Crystal record: Mn4Co8PbSb3 (Pm-3m)

Mn4Co8PbSb3 was built from MnCo2Sn (Fm-3m) by replacing Sn by Pb, then replacing 75% of the Pb by Sb in an ordered pattern.

We optimised the atoms and lattice with plane-wave r2SCAN in VASP, keeping the symmetry. For comparison we relaxed it with PBEsol (VASP) and the machine-learned potential SevenNet-0.

Computing times, on virtual CPUs of a shared Intel Xeon server
Method | k-points | One run
r2SCAN (VASP) | 6×6×6 | not given
r2SCAN (GPAW) | 6×6×6 | 13 min on 8 CPUs
PBEsol (VASP) | 6×6×6 | not given
SevenNet-0 | n/a | under 1 s on 1 CPU
PBEsol+DMFT (w2dynamics) | 6×6×6 | not given
One run is the wall time to compute the 16-atom cell from scratch, at fixed geometry with those k-points, plus any analysis of its bands, orbitals and charges, which differs between methods. DMFT's k-points and times are for primitive cells, which can have fewer atoms, and one run covers its bands and all the iterations of its loop.

The formation energy's elemental references include antiferromagnetic fcc Mn. The density of states is a broadened average over interpolated bands, and can be 20% or more from the value at the Fermi level itself. The spins were started parallel, and another order may lie lower.

data_Mn4Co8PbSb3
_symmetry_space_group_name_H-M 'Pm-3m'
_symmetry_Int_Tables_number 221
_cell_length_a 5.994
_cell_length_b 5.994
_cell_length_c 5.994
_cell_angle_alpha 90
_cell_angle_beta 90
_cell_angle_gamma 90
loop_
_atom_site_label
_atom_site_fract_x
_atom_site_fract_y
_atom_site_fract_z
Mn1 0 0 0.5
Mn2 0.5 0.5 0.5
Co1 0.2549 0.2549 0.2549
Sb1 0 0.5 0.5
Pb1 0 0 0

At 0 K, SevenNet-0 finds no imaginary vibration at the zone centre. Its r2SCAN energy of mixing from MnCo2Pb and MnCo2Sb in the Fm-3m structure is −9 meV/atom.

Property | Method and value
Formation energy (eV/atom) | r2SCAN gives −0.121, PBEsol gives −0.016, SevenNet-0 gives −0.029
Spin moment per atom (μB) | r2SCAN gives 1.44, PBEsol gives 1.44
Volume per atom (Å³) | r2SCAN gives 13.46, PBEsol gives 13.16, SevenNet-0 gives 13.70
Bulk modulus (GPa) | SevenNet-0 gives 184
Density of states within 0.4 eV of E_F (states/eV per atom) | r2SCAN gives 0.27, PBEsol gives 0.59

It has no band gap in r2SCAN, and the states at the Fermi level are mainly Co d and Mn d. Dynamical mean-field theory (PBEsol+DMFT in w2dynamics; U = 7.3 eV and J = 0.88 eV on Co d; U = 6 eV and J = 0.76 eV on Mn d; a static U of 2 eV on Sb p) describes the paramagnet at 600 K. Such results depend on U and J, and some true Mott insulators stay metals. The paramagnet is a metal whose carriers scatter off the localised d electrons of Mn, so no mass enhancement is given. It has unscreened d moments of up to 3.6 μB.